Relaxed structures: Mg2Eu

Films of Mg2Eu with (10-10) faces were cut to different thicknesses. Each has the bulk's composition, and bare surfaces. The in-plane lattice was held at the bulk's, and all atoms relaxed.

Mg2Eu (P63/mmc), spin-polarized, relaxed in PBEsol:
{"group": "P6_3/mmc", "cell": {"a": 6.22, "c": 9.996}, "sites": [["Eu", "4f", "1/3", "2/3", 0.0613], ["Mg", "2a", 0, 0, 0], ["Mg", "6h", 0.1686, 0.3373, 0.75]]}

Mg2Eu (P63/mmc), spin-polarized, relaxed in r2SCAN:
{"group": "P6_3/mmc", "cell": {"a": 6.305, "c": 10.192}, "sites": [["Eu", "4f", "1/3", "2/3", 0.0612], ["Mg", "2a", 0, 0, 0], ["Mg", "6h", 0.1678, 0.3356, 0.75]]}

The (10-10) surface of Mg2Eu (P63/mmc), 5.4 Å film, spin-polarized, relaxed in PBEsol:
12
Lattice="6.2197 0 0 0 9.9958 0 0 0 16.6332" pbc="T T F"
Mg 3.11 2.499 6.428
Eu 0 0.605 6.617
Eu 0 4.393 6.617
Mg 1.503 7.497 7.537
Mg 4.717 7.497 7.537
Mg 3.11 0 8.317
Mg 3.11 4.998 8.317
Mg 1.503 2.499 9.096
Mg 4.717 2.499 9.096
Eu 0 5.602 10.016
Eu 0 9.391 10.016
Mg 3.11 7.497 10.205

The (10-10) surface of Mg2Eu (P63/mmc), 5.4 Å film, spin-polarized, relaxed in r2SCAN:
12
Lattice="6.3048 0 0 0 10.1927 0 0 0 16.6332" pbc="T T F"
Mg 3.152 2.548 6.423
Eu 0 0.584 6.515
Eu 0 4.512 6.515
Mg 1.534 7.645 7.585
Mg 4.771 7.645 7.585
Mg 3.152 0 8.317
Mg 3.152 5.096 8.317
Mg 1.534 2.548 9.048
Mg 4.771 2.548 9.048
Eu 0 5.681 10.118
Eu 0 9.609 10.118
Mg 3.152 7.645 10.21

The (10-10) surface of Mg2Eu (P63/mmc), 10.8 Å film, spin-polarized, relaxed in PBEsol:
24
Lattice="6.2197 0 0 0 9.9958 0 0 0 22.0194" pbc="T T F"
Mg 3.11 2.499 6.505
Eu 0 0.61 6.627
Eu 0 4.388 6.627
Mg 1.522 7.497 7.471
Mg 4.698 7.497 7.471
Mg 3.11 5.01 8.339
Mg 3.11 9.984 8.339
Mg 1.527 2.499 9.215
Mg 4.693 2.499 9.215
Eu 0 5.609 10.139
Eu 0 9.384 10.139
Mg 3.11 7.497 10.166
Eu 3.11 0.612 11.881
Mg 0 2.499 11.853
Eu 3.11 4.386 11.881
Mg 1.583 7.497 12.804
Mg 4.637 7.497 12.804
Mg 0 0.012 13.68
Mg 0 4.986 13.68
Mg 1.588 2.499 14.549
Mg 4.632 2.499 14.549
Eu 3.11 5.608 15.392
Eu 3.11 9.386 15.392
Mg 0 7.497 15.514

The (10-10) surface of Mg2Eu (P63/mmc), 10.8 Å film, spin-polarized, relaxed in r2SCAN:
24
Lattice="6.3048 0 0 0 10.1927 0 0 0 22.0194" pbc="T T F"
Eu 0 0.612 6.507
Mg 3.152 2.548 6.489
Eu 0 4.484 6.507
Mg 1.554 7.645 7.47
Mg 4.751 7.645 7.47
Mg 3.152 5.111 8.292
Mg 3.152 10.178 8.292
Mg 1.551 2.548 9.172
Mg 4.754 2.548 9.172
Eu 0 5.718 10.126
Eu 0 9.571 10.126
Mg 3.152 7.645 10.158
Eu 3.152 0.621 11.893
Mg 0 2.548 11.861
Eu 3.152 4.475 11.893
Mg 1.602 7.645 12.847
Mg 4.703 7.645 12.847
Mg 0 0.014 13.727
Mg 0 5.082 13.727
Mg 1.599 2.548 14.55
Mg 4.706 2.548 14.55
Eu 3.152 5.709 15.513
Mg 0 7.645 15.531
Eu 3.152 9.581 15.513

The (10-10) surface of Mg2Eu (P63/mmc), 16.2 Å film, spin-polarized, relaxed in PBEsol:
36
Lattice="6.2197 0 0 0 9.9958 0 0 0 27.4057" pbc="T T F"
Mg 3.11 2.499 6.494
Eu 0 0.608 6.626
Eu 0 4.39 6.626
Mg 1.523 7.497 7.487
Mg 4.697 7.497 7.487
Mg 3.11 5.008 8.343
Mg 3.11 9.985 8.343
Mg 1.522 2.499 9.213
Mg 4.697 2.499 9.213
Eu 0 5.612 10.114
Eu 0 9.382 10.114
Mg 3.11 7.497 10.173
Eu 3.11 0.616 11.873
Mg 0 2.499 11.876
Eu 3.11 4.382 11.873
Mg 1.571 7.497 12.809
Mg 4.649 7.497 12.809
Mg 0 0 13.703
Mg 0 4.998 13.703
Mg 1.571 2.499 14.596
Mg 4.649 2.499 14.596
Eu 3.11 5.614 15.533
Mg 0 7.497 15.53
Eu 3.11 9.38 15.533
Mg 3.11 2.499 17.232
Eu 0 0.614 17.292
Eu 0 4.384 17.292
Mg 1.522 7.497 18.193
Mg 4.697 7.497 18.193
Mg 3.11 0.011 19.063
Mg 3.11 4.987 19.063
Mg 1.523 2.499 19.919
Mg 4.697 2.499 19.919
Eu 0 5.606 20.78
Eu 0 9.388 20.78
Mg 3.11 7.497 20.912

The (10-10) surface of Mg2Eu (P63/mmc), 16.2 Å film, spin-polarized, relaxed in r2SCAN:
36
Lattice="6.3048 0 0 0 10.1927 0 0 0 27.4057" pbc="T T F"
Eu 0 0.616 6.475
Mg 3.152 2.548 6.462
Eu 0 4.481 6.475
Mg 1.559 7.645 7.431
Mg 4.746 7.645 7.431
Mg 3.152 5.11 8.255
Mg 3.152 10.179 8.255
Mg 1.548 2.548 9.14
Mg 4.756 2.548 9.14
Eu 0 5.713 10.065
Mg 3.152 7.645 10.122
Eu 0 9.576 10.065
Eu 3.152 0.628 11.858
Mg 0 2.548 11.867
Eu 3.152 4.469 11.858
Mg 1.586 7.645 12.806
Mg 4.719 7.645 12.806
Mg 0 0 13.703
Mg 0 5.096 13.703
Mg 1.586 2.548 14.599
Mg 4.719 2.548 14.599
Eu 3.152 5.724 15.547
Mg 0 7.645 15.539
Eu 3.152 9.565 15.547
Eu 0 0.617 17.341
Mg 3.152 2.548 17.283
Eu 0 4.48 17.341
Mg 1.548 7.645 18.265
Mg 4.756 7.645 18.265
Mg 3.152 0.014 19.151
Mg 3.152 5.083 19.151
Mg 1.559 2.548 19.975
Mg 4.746 2.548 19.975
Eu 0 5.712 20.931
Mg 3.152 7.645 20.944
Eu 0 9.577 20.931
